Relaxed structures: CaCuF5

In CaCuF5, one Ca atom in 4 was replaced by Na, Sc or Y. All runs used one cell of 28 atoms, in which the atoms and the lattice relaxed.

Na substituting for Ca in CaCuF5 (C2/c), 1 in 4, spin-polarized, not the ground state, relaxed in r2SCAN:
28
Lattice="0 -6.3653 0 -1.2335 3.1827 -6.7856 8.8799 0 0.0741" pbc="T T T"
Cu 3.199 0 -6.724
F 2.996 -1.829 -6.565
F 7.443 1.324 -6.537
F 0.38 -3.299 -5.996
F 4.845 -0.149 -5.937
Na 2.405 -3.454 -5.061
F 2.405 0.509 -5.061
F 6.845 -2.693 -5.024
Ca 6.845 -0.287 -5.024
F -0.035 -0.149 -4.185
F 4.43 -3.299 -4.127
F 1.814 -1.829 -3.557
F 6.246 1.324 -3.512
Cu 1.611 0 -3.398
Cu 6.035 -3.182 -3.33
F 1.37 -4.547 -3.168
F 5.851 -1.32 -3.14
F 3.235 0.129 -2.573
F 7.677 -3.046 -2.525
Ca 0.831 -2.9 -1.735
F 0.788 -0.496 -1.692
F 5.255 -3.679 -1.646
Ca 5.212 0.283 -1.602
F 2.809 -3.054 -0.765
F 7.246 0.136 -0.739
F 0.192 -4.502 -0.197
F 4.673 -1.365 -0.169
Cu 0.008 0.001 -0.007

Na substituting for Ca in CaCuF5 (C2/c), 1 in 4, spin-polarized, not the ground state, relaxed in PBEsol (doubtful):
28
Lattice="0 -6.2277 0 -1.1484 3.1138 -6.9379 8.8996 0 -0.0392" pbc="T T T"
Cu 3.302 -0.001 -6.938
F 3.168 -1.834 -6.819
F 7.589 1.255 -6.834
F 0.432 -3.175 -6.195
F 4.94 -0.088 -6.156
Na 2.476 -3.384 -5.218
F 6.926 -2.707 -5.238
Ca 6.926 -0.285 -5.238
F 2.476 0.288 -5.218
F 0.012 -0.088 -4.28
F 4.52 -3.175 -4.241
F 1.784 -1.834 -3.618
F 6.262 1.255 -3.641
Cu 6.114 -3.105 -3.484
Cu 1.65 -0.001 -3.499
F 1.484 -4.404 -3.311
F 5.977 -1.238 -3.319
F 7.737 -3.024 -2.709
F 3.274 0.08 -2.692
Ca 0.857 -2.825 -1.766
F 0.805 -0.393 -1.759
F 5.295 -3.507 -1.739
Ca 5.244 0.289 -1.732
F 2.827 -3.034 -0.806
F 7.263 0.09 -0.828
F 0.123 -4.352 -0.179
F 4.616 -1.29 -0.187
Cu 8.886 -6.219 -0.053

Na substituting for Ca in CaCuF5 (C2/c), 1 in 4, spin-polarized, not the ground state, relaxed in HSE06 (doubtful):
28
Lattice="0 -6.2849 0 -1.0889 3.1424 -7.0059 8.9642 0 -0.128" pbc="T T T"
Cu 7.881 3.107 -7.052
F 3.265 -1.713 -7.009
F 7.636 1.245 -6.866
F 4.98 -0.039 -6.398
F 0.518 -3.3 -6.076
F 7.027 -2.666 -5.366
Ca 7.027 -0.331 -5.366
Na 2.545 -3.272 -5.302
F 2.545 0.334 -5.302
F 4.572 -3.3 -4.529
F 0.11 -0.039 -4.207
F 6.418 1.245 -3.867
Cu 6.174 -3.178 -3.68
F 1.824 -1.713 -3.596
F 5.961 -1.305 -3.472
Cu 1.691 0.04 -3.469
F 1.54 -4.504 -3.275
F 7.842 -3.023 -2.848
F 3.265 0.108 -2.716
F 5.383 -3.65 -2.042
Ca 5.416 0.291 -1.915
Ca 0.763 -2.852 -1.684
F 0.796 -0.508 -1.557
F 2.914 -3.034 -0.883
F 7.301 0.119 -0.879
F 4.639 -1.362 -0.324
F 0.218 -4.447 -0.127
Cu 4.488 -3.103 -0.13

Sc substituting for Ca in CaCuF5 (C2/c), 1 in 4, spin-polarized, not the ground state, relaxed in r2SCAN:
28
Lattice="0 -6.2918 0 -1.1804 3.1459 -6.8009 8.8196 0 0.0161" pbc="T T T"
Cu 3.192 0.027 -6.771
Cu -1.108 3.114 -6.784
F 7.502 1.261 -6.581
F 2.952 -1.883 -6.426
F 4.861 -0.117 -6.027
F 0.609 -3.345 -5.906
Sc 2.422 -3.422 -5.095
F 6.832 -2.721 -5.087
Ca 6.832 -0.333 -5.087
F 2.422 0.65 -5.095
F 4.235 -3.345 -4.283
F -0.017 -0.117 -4.162
F 1.892 -1.883 -3.764
F 6.162 1.261 -3.592
Cu 5.953 -3.178 -3.405
Cu 1.652 0.027 -3.418
F 1.508 -4.321 -3.333
F 5.73 -1.325 -3.221
F 7.588 -3.046 -2.559
F 3.293 0.158 -2.616
F 5.111 -3.638 -1.697
Ca 0.776 -2.848 -1.719
F 0.914 -0.492 -1.691
Ca 5.249 0.298 -1.67
F 2.731 -2.988 -0.772
F 7.256 0.1 -0.814
F 0.294 -4.471 -0.167
F 4.517 -1.175 -0.055

Sc substituting for Ca in CaCuF5 (C2/c), 1 in 4, spin-polarized, not the ground state, relaxed in PBEsol:
28
Lattice="0 -6.292 0 -1.1687 3.146 -6.8162 8.808 0 0.003" pbc="T T T"
Cu 3.201 0.025 -6.79
Cu -1.1 3.115 -6.801
F 7.507 1.25 -6.62
F 2.974 -1.9 -6.444
F 4.866 -0.097 -6.044
F 0.626 -3.343 -5.93
Sc 2.426 -3.423 -5.111
F 6.83 -2.712 -5.11
Ca 6.83 -0.33 -5.11
F 2.426 0.653 -5.111
F 4.227 -3.343 -4.292
F -0.013 -0.097 -4.178
F 1.879 -1.9 -3.778
F 6.154 1.25 -3.599
F 1.525 -4.306 -3.351
Cu 5.953 -3.177 -3.421
Cu 1.651 0.025 -3.432
F 5.741 -1.311 -3.243
F 7.599 -3.049 -2.579
F 3.29 0.136 -2.631
F 5.116 -3.642 -1.697
Ca 0.782 -2.848 -1.725
F 0.905 -0.496 -1.709
Ca 5.24 0.298 -1.68
F 2.731 -3.01 -0.775
F 7.23 0.097 -0.824
F 0.281 -4.457 -0.163
F 4.496 -1.16 -0.055

Sc substituting for Ca in CaCuF5 (C2/c), 1 in 4, spin-polarized, not the ground state, relaxed in HSE06:
28
Lattice="0 -6.3397 0 -1.1772 3.1699 -6.8443 8.8101 0 0.0137" pbc="T T T"
Cu 3.202 0.061 -6.812
Cu -1.117 3.111 -6.818
F 7.508 1.267 -6.602
F 2.959 -1.876 -6.456
F 4.886 -0.093 -6.11
F 0.592 -3.352 -5.937
Sc 2.421 -3.394 -5.128
F 6.826 -2.751 -5.121
Ca 6.826 -0.342 -5.121
F 2.421 0.645 -5.128
F 4.25 -3.352 -4.32
F -0.045 -0.093 -4.146
F 1.883 -1.876 -3.801
F 6.143 1.267 -3.641
F 1.524 -4.321 -3.385
Cu 5.959 -3.229 -3.438
Cu 1.64 0.061 -3.444
F 5.755 -1.378 -3.231
F 7.599 -3.118 -2.622
F 3.269 0.165 -2.611
F 5.152 -3.679 -1.792
Ca 0.801 -2.882 -1.732
Ca 5.218 0.287 -1.68
F 0.867 -0.51 -1.619
F 2.75 -3.005 -0.801
F 7.23 0.052 -0.777
F 0.264 -4.548 -0.181
F 4.495 -1.151 -0.027

Y substituting for Ca in CaCuF5 (C2/c), 1 in 4, spin-polarized, not the ground state, relaxed in r2SCAN:
28
Lattice="0 -6.3548 0 -1.1969 3.1774 -6.865 8.9087 0 0.0222" pbc="T T T"
Cu 7.704 3.163 -6.84
F 3.022 -1.889 -6.603
F 7.525 1.295 -6.636
F 0.499 -3.333 -6.029
F 4.899 -0.127 -6.042
Y 2.443 -3.488 -5.14
F 6.897 -2.716 -5.129
Ca 6.897 -0.32 -5.129
F 2.443 0.548 -5.14
F 4.387 -3.333 -4.252
F -0.013 -0.127 -4.239
F 1.864 -1.889 -3.678
F 6.27 1.295 -3.623
Cu 6.09 -3.192 -3.418
Cu 1.626 0.01 -3.414
F 1.459 -4.424 -3.291
F 5.862 -1.327 -3.233
F 7.743 -3.064 -2.616
F 3.277 0.157 -2.606
F 5.259 -3.665 -1.716
Ca 0.795 -2.871 -1.676
F 0.825 -0.488 -1.7
Ca 5.288 0.307 -1.74
F 2.806 -3.021 -0.81
F 7.248 0.113 -0.777
F 0.221 -4.504 -0.183
F 4.625 -1.246 -0.125
Cu 4.457 -3.168 -0.001

Y substituting for Ca in CaCuF5 (C2/c), 1 in 4, spin-polarized, not the ground state, relaxed in PBEsol:
28
Lattice="0 -6.3496 0 -1.1834 3.1748 -6.8788 8.8977 0 0.0066" pbc="T T T"
Cu 7.709 3.162 -6.87
F 7.535 1.282 -6.674
F 3.038 -1.905 -6.622
F 4.906 -0.122 -6.063
F 0.52 -3.327 -6.045
Y 2.449 -3.486 -5.157
F 6.898 -2.704 -5.153
Ca 6.898 -0.317 -5.153
F 2.449 0.559 -5.157
F 4.378 -3.327 -4.268
F -0.008 -0.122 -4.25
F 1.861 -1.905 -3.691
F 6.26 1.282 -3.632
Cu 6.087 -3.187 -3.436
Cu 1.631 0.007 -3.427
F 1.475 -4.407 -3.309
F 5.868 -1.308 -3.26
F 7.745 -3.061 -2.63
F 3.282 0.144 -2.621
Ca 5.285 0.305 -1.753
F 5.252 -3.67 -1.723
Ca 0.796 -2.869 -1.682
F 0.83 -0.495 -1.712
F 2.8 -3.031 -0.814
F 7.235 0.113 -0.797
F 0.214 -4.483 -0.175
F 4.607 -1.232 -0.126
Cu 4.45 -3.168 -0.007

Y substituting for Ca in CaCuF5 (C2/c), 1 in 4, spin-polarized, not the ground state, relaxed in HSE06:
28
Lattice="0 -6.39 0 -1.1897 3.195 -6.8993 8.9147 0 0.012" pbc="T T T"
Cu 7.713 3.158 -6.876
F 7.546 1.302 -6.661
F 3.037 -1.882 -6.635
F 4.928 -0.113 -6.109
F 0.491 -3.344 -6.041
Y 2.451 -3.467 -5.17
F 6.908 -2.746 -5.164
Ca 6.908 -0.326 -5.164
F 2.451 0.556 -5.17
F 4.41 -3.344 -4.299
F -0.026 -0.113 -4.231
F 1.864 -1.882 -3.705
F 6.27 1.302 -3.667
Cu 6.103 -3.232 -3.452
Cu 1.63 0.037 -3.441
F 1.482 -4.423 -3.333
F 5.887 -1.371 -3.252
F 7.753 -3.112 -2.662
F 3.276 0.165 -2.617
F 5.296 -3.695 -1.806
Ca 0.814 -2.9 -1.691
Ca 5.277 0.295 -1.75
F 0.795 -0.5 -1.635
F 2.815 -3.03 -0.824
F 7.253 0.083 -0.767
F 0.204 -4.566 -0.189
F 4.609 -1.228 -0.107
Cu 4.461 -3.158 0.001
